Crystal record: Mg3Zn3S5Se (P1)

Mg3Zn3S5Se was modelled from Zn6S5Se (R3; itself made from ZnS by substitution) by replacing 50% of the Zn by Mg in an ordered pattern.

HSE06: hybrid DFT (VASP), gave the structure
r2SCAN: meta-GGA DFT (VASP), relaxed for itself
MACE-MPA-0: machine-learned potential, relaxed for itself

Computing times, on virtual CPUs of a shared AMD EPYC server
Method | k-points | One run
HSE06 (VASP) | 3×3×3 | 9 min on 16 CPUs
r2SCAN (VASP) | 5×5×5 | 3.1 min on 16 CPUs
r2SCAN+D3(BJ) (VASP) | 5×5×5 | 10 min on 6 CPUs
HLE17 (VASP) | 5×5×5 | 10 min on 4 CPUs
SOGGA11-X (VASP) | 3×3×3 | 6.5 min on 16 CPUs
MACE-MPA-0 | n/a | under 1 s on 1 CPU
One run is the wall time to compute the 12-atom cell from scratch, at fixed geometry with those k-points, plus any analysis of its bands, orbitals and charges, which differs between methods. Semilocal runs correct the energies, forces and stresses of HSE06 (VASP) for a coarse k-mesh, and a single run's time leaves them out.

The formation energy's elemental references include the S8 molecule. The HSE06 k-mesh is coarse, which can put its gap about 0.05 eV off.

Property | HSE06 | r2SCAN | MACE-MPA-0
Band gap (eV) | 3.71 | 3.23 | n/a
Formation energy (eV/atom) | −1.220 | −1.281 | −1.090
Volume per atom (Å³) | 21.80 | 21.57 | 22.24
Bulk modulus (GPa) | n/a | n/a | 60

In HSE06 the gap is direct; the conduction edge is mainly S s and Zn s. SOGGA11-X typically makes a semiconductor's gap 1.6 eV too wide. The hybrid SOGGA11-X in the program VASP disagrees on the band gap, giving 5.63 eV.

At 0 K, MACE-MPA-0 finds no imaginary vibration at the zone centre. Its HSE06 energy of mixing from Zn6S5Se and Mg6S5Se in the R3 structure is +7 meV/atom.

Triclinic, P1 (No. 1), with a = 6.856 Å, b = 6.871 Å, c = 7.525 Å, α = 90.1°, β = 117.0°, γ = 119.9°
S (0.760, 0.221, 0.623), (0.417, 0.698, 0.129), (0.407, 0.541, 0.631), (0.083, 0.863, 0.621), (0.759, 0.384, 0.123)
Zn (0.999, 0.347, 0.993), (0.650, 0.654, 0.999), (0.000, 0.500, 0.495)
Mg (0.674, 0.835, 0.514), (0.339, 0.171, 0.509), (0.347, 0.997, 0.000)
Se (0.065, 0.038, 0.112)